Relaxed structures: Cu2ZnSiSTe3

In Cu2ZnSiSTe3, one Zn atom in 4 was replaced by Ga, Cd or Hg. All runs used one cell of 32 atoms, in which the atoms and the lattice relaxed.

Cu2ZnSiSTe3 (Cm), relaxed in N12 (VASP):
{"group": "Cm", "cell": {"a": 8.098, "b": 8.198, "c": 6.963, "beta": 124.69}, "sites": [["Cu", "4b", 0.0013, 0.2226, 0.0003], ["S", "2a", 0.3928, 0.5, 0.7639], ["Si", "2a", 0.4958, 0.5, 0.5378], ["Te", "2a", 0.3764, 0, 0.7935], ["Te", "4b", 0.3815, 0.2593, 0.268], ["Zn", "2a", 0.0301, 0.5, 0.5371]]}

Ga substituting for Zn in Cu2ZnSiSTe3 (Cm), 1 in 4, relaxed in r2SCAN (our DFT code):
32
Lattice="0 8.2621 0 8.1954 -4.131 -5.7029 -8.3792 4.131 -5.7187" pbc="T T T"
Te -0.07 4.131 -10.232
S -0.242 8.262 -10.077
Zn 1.813 0 -8.763
Zn -2.32 4.131 -8.778
Si 2.05 4.131 -8.791
Si -2.017 8.262 -8.768
Te -2.161 2.001 -7.207
Te 1.982 2.131 -7.217
Te 1.982 6.131 -7.217
Te -2.161 6.262 -7.207
Cu 4.052 -1.86 -5.714
Cu 4.052 1.86 -5.714
Cu -0.092 2.284 -5.718
Cu -0.092 5.979 -5.718
Cu -4.255 6.398 -5.733
Cu -4.255 10.126 -5.733
Te 0.161 0 -4.533
Te -4.064 4.131 -4.508
Te 4.236 4.131 -4.503
S 4.048 0 -4.377
S -0.139 4.131 -4.376
S -4.424 8.262 -4.434
Ga -2.253 8.262 -3.156
Si 2.27 0 -3.091
Si -1.917 4.131 -3.089
Zn 1.923 4.131 -3.063
Te 2.076 1.993 -1.521
Te -2.057 2.168 -1.493
Te -2.057 6.095 -1.493
Te 2.076 6.269 -1.521
Cu 0.008 1.837 -0.009
Cu 0.008 6.425 -0.009

Ga substituting for Zn in Cu2ZnSiSTe3 (Cm), 1 in 4, relaxed in PBEsol (our DFT code):
32
Lattice="0 8.2123 0 8.1419 -4.1061 -5.6365 -8.3266 4.1061 -5.6552" pbc="T T T"
Te -0.071 4.106 -10.135
S -0.221 8.212 -9.985
Zn 1.796 0 -8.675
Zn -2.309 4.106 -8.692
Si 2.046 4.106 -8.685
Si -2 8.212 -8.67
Te -2.153 2.003 -7.115
Te 1.964 2.104 -7.117
Te 1.964 6.109 -7.117
Te -2.153 6.21 -7.115
Cu -0.101 2.274 -5.651
Cu -0.101 5.938 -5.651
Cu -4.228 6.364 -5.664
Cu -4.228 10.06 -5.664
Cu 4.014 -1.845 -5.641
Cu 4.014 1.845 -5.641
Te 0.143 0 -4.501
Te -4.049 4.106 -4.474
Te 4.201 4.106 -4.466
S -4.358 8.212 -4.398
S 4.032 0 -4.347
S -0.116 4.106 -4.349
Si 2.253 0 -3.051
Si -1.9 4.106 -3.06
Ga -2.236 8.212 -3.104
Zn 1.908 4.106 -3.039
Te 2.06 1.993 -1.487
Te -2.05 2.15 -1.454
Te -2.05 6.062 -1.454
Te 2.06 6.219 -1.487
Cu 0.006 1.823 -0.006
Cu 0.006 6.389 -0.006

Ga substituting for Zn in Cu2ZnSiSTe3 (Cm), 1 in 4, relaxed in N12 (VASP):
32
Lattice="0 8.2312 0 8.1402 -4.1156 -5.6697 -8.3257 4.1156 -5.6898" pbc="T T T"
Te -0.047 4.116 -10.185
S -0.254 8.231 -10.005
Zn 1.814 0 -8.71
Zn -2.296 4.116 -8.73
Si 2.044 4.116 -8.745
Si -2.004 8.231 -8.725
Te -2.158 1.98 -7.178
Te 1.96 2.137 -7.184
Te 1.96 6.094 -7.184
Te -2.158 6.251 -7.178
Cu 4.009 -1.844 -5.679
Cu 4.009 1.844 -5.679
Cu -0.106 2.288 -5.693
Cu -0.106 5.944 -5.693
Cu -4.237 6.381 -5.703
Cu -4.237 10.081 -5.703
Te 0.186 0 -4.535
Te -4.017 4.116 -4.496
Te 4.23 4.116 -4.49
S -4.399 8.231 -4.393
S 3.998 0 -4.331
S -0.151 4.116 -4.334
Si 2.247 0 -3.072
Si -1.904 4.116 -3.076
Ga -2.21 8.231 -3.108
Zn 1.927 4.116 -3.046
Te 2.056 1.972 -1.52
Te -2.049 2.188 -1.482
Te -2.049 6.043 -1.482
Te 2.056 6.259 -1.52
Cu 0.006 1.825 -0.005
Cu 0.006 6.406 -0.005

Ga substituting for Zn in Cu2ZnSiSTe3 (Cm), 1 in 4, relaxed in HSE06 (our DFT code):
32
Lattice="0 8.3037 0 8.2062 -4.1518 -5.7453 -8.3938 4.1518 -5.7664" pbc="T T T"
Te -0.054 4.152 -10.312
S -0.264 8.304 -10.128
Si 2.043 4.152 -8.86
Zn 1.826 0 -8.825
Zn -2.314 4.152 -8.845
Si -2.032 8.304 -8.836
Te -2.17 1.992 -7.287
Te 1.977 2.162 -7.296
Te 1.977 6.142 -7.296
Te -2.17 6.311 -7.287
Cu 4.046 -1.867 -5.759
Cu 4.046 1.867 -5.759
Cu -0.101 2.299 -5.765
Cu -0.101 6.005 -5.765
Cu -4.266 6.437 -5.779
Cu -4.266 10.171 -5.779
Te 0.192 0 -4.57
Te -4.046 4.152 -4.544
Te 4.266 4.152 -4.535
S 4.035 0 -4.38
S -0.16 4.152 -4.38
S -4.436 8.304 -4.431
Ga -2.233 8.304 -3.165
Si 2.265 0 -3.107
Si -1.933 4.152 -3.111
Zn 1.939 4.152 -3.08
Te 2.078 1.986 -1.551
Te 2.078 6.318 -1.551
Te -2.065 2.199 -1.527
Te -2.065 6.104 -1.527
Cu 0.005 1.844 -0.009
Cu 0.005 6.459 -0.009

Cd substituting for Zn in Cu2ZnSiSTe3 (Cm), 1 in 4, relaxed in r2SCAN (our DFT code):
32
Lattice="0 8.2975 0 8.1267 -4.1488 -5.7463 -8.308 4.1488 -5.7606" pbc="T T T"
Cu -0.168 1.856 -11.477
Cu -0.168 6.442 -11.477
Te -0.041 4.149 -10.288
S -0.236 8.298 -10.149
Si 2.075 4.149 -8.867
Zn 1.81 0 -8.825
Zn -2.3 4.149 -8.825
Si -2.004 8.298 -8.836
Te -2.144 2.006 -7.275
Te 1.978 2.156 -7.296
Te 1.978 6.142 -7.296
Te -2.144 6.292 -7.275
Cu -0.085 2.335 -5.777
Cu -0.085 5.963 -5.777
Cu -4.228 6.399 -5.788
Cu -4.228 10.196 -5.788
Cu 4 -1.854 -5.728
Cu 4 1.854 -5.728
Te 0.212 0 -4.67
Te -4.026 4.149 -4.54
Te 4.191 4.149 -4.542
S -4.395 8.298 -4.532
S 3.986 0 -4.39
S -0.15 4.149 -4.397
Cd -2.193 8.298 -3.174
Si 2.213 0 -3.104
Si -1.91 4.149 -3.067
Zn 1.9 4.149 -3.082
Te 2.037 1.995 -1.546
Te -2.044 2.201 -1.47
Te -2.044 6.097 -1.47
Te 2.037 6.302 -1.546

Cd substituting for Zn in Cu2ZnSiSTe3 (Cm), 1 in 4, relaxed in PBEsol (our DFT code):
32
Lattice="0 8.2409 0 8.0682 -4.1204 -5.6823 -8.2519 4.1204 -5.7017" pbc="T T T"
Cu -0.175 1.842 -11.347
Cu -0.175 6.399 -11.347
Te -0.042 4.12 -10.191
S -0.217 8.241 -10.062
Si 2.073 4.12 -8.767
Zn 1.792 0 -8.736
Zn -2.287 4.12 -8.741
Si -1.987 8.241 -8.743
Te -2.137 2.004 -7.185
Te 1.957 2.129 -7.199
Te 1.957 6.112 -7.199
Te -2.137 6.237 -7.185
Cu 3.962 -1.838 -5.659
Cu 3.962 1.838 -5.659
Cu -0.095 2.322 -5.712
Cu -0.095 5.919 -5.712
Cu -4.207 6.359 -5.724
Cu -4.207 10.123 -5.724
Te 0.203 0 -4.643
Te -4.007 4.12 -4.509
Te 4.154 4.12 -4.508
S -4.335 8.241 -4.504
S 3.973 0 -4.362
S -0.132 4.12 -4.371
Si 2.198 0 -3.07
Zn 1.883 4.12 -3.056
Cd -2.171 8.241 -3.138
Si -1.894 4.12 -3.035
Te 2.017 1.992 -1.515
Te 2.017 6.248 -1.515
Te -2.035 2.176 -1.436
Te -2.035 6.065 -1.436

Cd substituting for Zn in Cu2ZnSiSTe3 (Cm), 1 in 4, relaxed in N12 (VASP):
32
Lattice="0 8.2532 0 8.0756 -4.1266 -5.7108 -8.2581 4.1266 -5.7283" pbc="T T T"
Cu -0.173 1.842 -11.411
Cu -0.173 6.411 -11.411
Te -0.023 4.127 -10.236
S -0.25 8.253 -10.072
Zn 1.808 0 -8.764
Zn -2.273 4.127 -8.771
Si 2.066 4.127 -8.815
Si -1.994 8.253 -8.788
Te 1.954 2.157 -7.254
Te 1.954 6.096 -7.254
Te -2.142 1.982 -7.24
Te -2.142 6.271 -7.24
Cu -4.212 6.373 -5.752
Cu -4.212 10.133 -5.752
Cu 3.965 -1.84 -5.698
Cu 3.965 1.84 -5.698
Cu -0.101 2.33 -5.745
Cu -0.101 5.923 -5.745
Te 0.235 0 -4.661
Te -3.986 4.127 -4.52
Te 4.183 4.127 -4.522
S -4.366 8.253 -4.479
S -0.165 4.127 -4.353
S 3.952 0 -4.348
Si 2.203 0 -3.091
Si -1.901 4.127 -3.055
Zn 1.9 4.127 -3.059
Cd -2.143 8.253 -3.139
Te 2.021 1.971 -1.544
Te -2.037 2.204 -1.466
Te -2.037 6.049 -1.466
Te 2.021 6.282 -1.544

Cd substituting for Zn in Cu2ZnSiSTe3 (Cm), 1 in 4, relaxed in HSE06 (our DFT code):
32
Lattice="0 8.3376 0 8.137 -4.1688 -5.7819 -8.3253 4.1688 -5.8059" pbc="T T T"
Cu -0.179 1.863 -11.562
Cu -0.179 6.475 -11.562
Te -0.026 4.169 -10.36
S -0.26 8.338 -10.192
Zn 1.816 0 -8.88
Zn -2.297 4.169 -8.885
Si 2.063 4.169 -8.926
Si -2.024 8.338 -8.897
Te 1.973 2.184 -7.366
Te 1.973 6.154 -7.366
Te -2.153 1.997 -7.349
Te -2.153 6.34 -7.349
Cu 3.999 -1.861 -5.771
Cu 3.999 1.861 -5.771
Cu -0.094 2.345 -5.816
Cu -0.094 5.992 -5.816
Cu -4.242 6.436 -5.828
Cu -4.242 10.239 -5.828
Te 0.226 0 -4.693
Te -4.013 4.169 -4.569
Te 4.218 4.169 -4.567
S -4.405 8.338 -4.525
S 3.976 0 -4.392
S -0.169 4.169 -4.398
Cd -2.181 8.338 -3.18
Si 2.207 0 -3.123
Si -1.927 4.169 -3.091
Zn 1.912 4.169 -3.096
Te 2.042 1.988 -1.576
Te 2.042 6.35 -1.576
Te -2.05 2.227 -1.508
Te -2.05 6.111 -1.508

Hg substituting for Zn in Cu2ZnSiSTe3 (Cm), 1 in 4, relaxed in r2SCAN (our DFT code):
32
Lattice="0 8.3045 0 8.1287 -4.1522 -5.7491 -8.307 4.1522 -5.7591" pbc="T T T"
Cu -0.167 1.863 -11.475
Cu -0.167 6.442 -11.475
Te -0.035 4.152 -10.285
S -0.236 8.304 -10.155
Si 2.094 4.152 -8.879
Zn 1.815 0 -8.833
Zn -2.295 4.152 -8.822
Si -2.003 8.304 -8.839
Te -2.15 2.005 -7.277
Te 1.979 2.159 -7.306
Te 1.979 6.146 -7.306
Te -2.15 6.299 -7.277
Cu -0.085 2.337 -5.788
Cu -0.085 5.967 -5.788
Cu -4.236 6.414 -5.785
Cu -4.236 10.195 -5.785
Cu 3.988 -1.854 -5.727
Cu 3.988 1.854 -5.727
Te 0.214 0 -4.69
Te -4.027 4.152 -4.552
Te 4.191 4.152 -4.548
S -4.379 8.304 -4.529
S 3.984 0 -4.389
S -0.149 4.152 -4.405
Si 2.208 0 -3.108
Si -1.912 4.152 -3.082
Zn 1.9 4.152 -3.086
Hg -2.119 8.304 -3.1
Te 2.031 1.997 -1.551
Te 2.031 6.308 -1.551
Te -2.05 2.231 -1.45
Te -2.05 6.073 -1.45

Hg substituting for Zn in Cu2ZnSiSTe3 (Cm), 1 in 4, relaxed in PBEsol (our DFT code):
32
Lattice="0 8.2472 0 8.0691 -4.1236 -5.6844 -8.2515 4.1236 -5.7018" pbc="T T T"
Cu -0.174 1.848 -11.346
Cu -0.174 6.4 -11.346
Te -0.036 4.124 -10.188
S -0.218 8.247 -10.067
Si 2.09 4.124 -8.778
Zn 1.796 0 -8.743
Zn -2.284 4.124 -8.739
Si -1.988 8.247 -8.746
Te -2.142 2.004 -7.188
Te 1.959 2.132 -7.208
Te 1.959 6.116 -7.208
Te -2.142 6.244 -7.188
Cu 3.952 -1.838 -5.658
Cu 3.952 1.838 -5.658
Cu -0.095 2.324 -5.722
Cu -0.095 5.923 -5.722
Cu -4.215 6.37 -5.726
Cu -4.215 10.124 -5.726
Te 0.201 0 -4.66
Te -4.009 4.124 -4.52
Te 4.153 4.124 -4.512
S -4.32 8.247 -4.505
S 3.972 0 -4.361
S -0.132 4.124 -4.379
Si 2.192 0 -3.075
Zn 1.882 4.124 -3.06
Hg -2.12 8.247 -3.08
Si -1.896 4.124 -3.047
Te 2.011 1.994 -1.52
Te 2.011 6.253 -1.52
Te -2.038 2.203 -1.418
Te -2.038 6.044 -1.418

Hg substituting for Zn in Cu2ZnSiSTe3 (Cm), 1 in 4, relaxed in N12 (VASP):
32
Lattice="0 8.2628 0 8.0856 -4.1314 -5.7114 -8.2646 4.1314 -5.7236" pbc="T T T"
Cu -0.17 1.85 -11.404
Cu -0.17 6.413 -11.404
Te -0.022 4.131 -10.227
S -0.251 8.263 -10.073
Zn 1.814 0 -8.767
Zn -2.271 4.131 -8.762
Si 2.082 4.131 -8.827
Si -1.995 8.263 -8.786
Te 1.956 2.161 -7.262
Te 1.956 6.101 -7.262
Te -2.152 1.982 -7.237
Te -2.152 6.281 -7.237
Cu -0.102 2.337 -5.756
Cu -0.102 5.926 -5.756
Cu 3.954 -1.842 -5.694
Cu 3.954 1.842 -5.694
Cu -4.224 6.39 -5.744
Cu -4.224 10.135 -5.744
Te 0.251 0 -4.687
Te -3.991 4.131 -4.53
Te 4.186 4.131 -4.526
S -4.364 8.263 -4.473
S -0.165 4.131 -4.358
S 3.957 0 -4.346
Si 2.204 0 -3.094
Si -1.905 4.131 -3.069
Zn 1.903 4.131 -3.06
Hg -2.044 8.263 -3.062
Te 2.017 1.973 -1.547
Te 2.017 6.29 -1.547
Te -2.045 2.239 -1.443
Te -2.045 6.023 -1.443

Hg substituting for Zn in Cu2ZnSiSTe3 (Cm), 1 in 4, relaxed in HSE06 (our DFT code):
32
Lattice="0 8.3413 0 8.1369 -4.1706 -5.7864 -8.321 4.1706 -5.8045" pbc="T T T"
Cu -0.176 1.869 -11.564
Cu -0.176 6.472 -11.564
Te -0.019 4.171 -10.36
S -0.26 8.341 -10.2
Zn 1.821 0 -8.889
Zn -2.291 4.171 -8.886
Si 2.082 4.171 -8.938
Si -2.022 8.341 -8.903
Te -2.159 1.996 -7.354
Te 1.973 2.185 -7.377
Te 1.973 6.156 -7.377
Te -2.159 6.345 -7.354
Cu 3.985 -1.862 -5.772
Cu 3.985 1.862 -5.772
Cu -0.095 2.347 -5.828
Cu -0.095 5.994 -5.828
Cu -4.245 6.451 -5.823
Cu -4.245 10.231 -5.823
Te 0.225 0 -4.708
Te -4.014 4.171 -4.582
Te 4.216 4.171 -4.575
S -4.382 8.341 -4.512
S 3.973 0 -4.394
S -0.168 4.171 -4.408
Si 2.203 0 -3.127
Si -1.928 4.171 -3.109
Zn 1.912 4.171 -3.101
Hg -2.097 8.341 -3.1
Te 2.037 1.989 -1.58
Te 2.037 6.353 -1.58
Te -2.056 2.254 -1.492
Te -2.056 6.087 -1.492
